Cubic Cu3Ag from first principles

This crystal was built from Cu (Fm-3m) by replacing 25% of the Cu by Ag in an ordered pattern.

r2SCAN: meta-GGA DFT (VASP), gave the structure
PBEsol: plane-wave DFT (VASP), relaxed for itself
PET-OMat-S: machine-learned potential, relaxed for itself

Computing times, on virtual CPUs of a shared Intel Xeon server
Method | k-points | One run
r2SCAN (VASP) | 9×9×9 | not given
r2SCAN (GPAW) | 9×9×9 | 76 s on 2 CPUs
PBEsol (VASP) | 9×9×9 | not given
TPSS (VASP) | 9×9×9 | not given
PET-OMat-S | n/a | under 1 s on 1 CPU
One run is the wall time to compute the 4-atom cell from scratch, at fixed geometry with those k-points, plus any analysis of its bands, orbitals and charges, which differs between methods.

The density of states is a broadened average over interpolated bands, and can be 20% or more from the value at the Fermi level itself. The k-mesh alone can make changes of about 3% in the density of states, so its trend here is hardly resolved.

The crystal is cubic (Pm-3m). Its primitive cell in JSON:
{"lattice_angstrom": [[-3.7297, 0.0, 0.0], [0.0, -3.7297, 0.0], [0.0, 0.0, 3.7297]], "species": ["Ag", "Cu", "Cu", "Cu"], "fractional": [[0.0, 0.0, 0.0], [0.5, 0.0, 0.5], [0.0, 0.5, 0.5], [0.5, 0.5, 0.0]]}

At 0 K, r2SCAN finds no imaginary vibration at the zone centre. In r2SCAN it is unstable against its elements.

Property | Method and value
Formation energy (eV/atom) | r2SCAN gives 0.092, PBEsol gives 0.075, PET-OMat-S gives 0.082
Volume per atom (Å³) | r2SCAN gives 12.97, PBEsol gives 12.73, PET-OMat-S gives 13.31
Bulk modulus (GPa) | PBEsol gives 151, PET-OMat-S gives 123
Density of states at E_F (states/eV per atom) | r2SCAN gives 0.27, PBEsol gives 0.28
Shear modulus (GPa) | PBEsol gives 51, PET-OMat-S gives 38
Debye temperature from elasticity (K) | PBEsol gives 328, PET-OMat-S gives 287
Highest phonon at Γ (cm⁻¹) | r2SCAN gives 229, PBEsol gives 233, PET-OMat-S gives 215

It has no band gap in r2SCAN.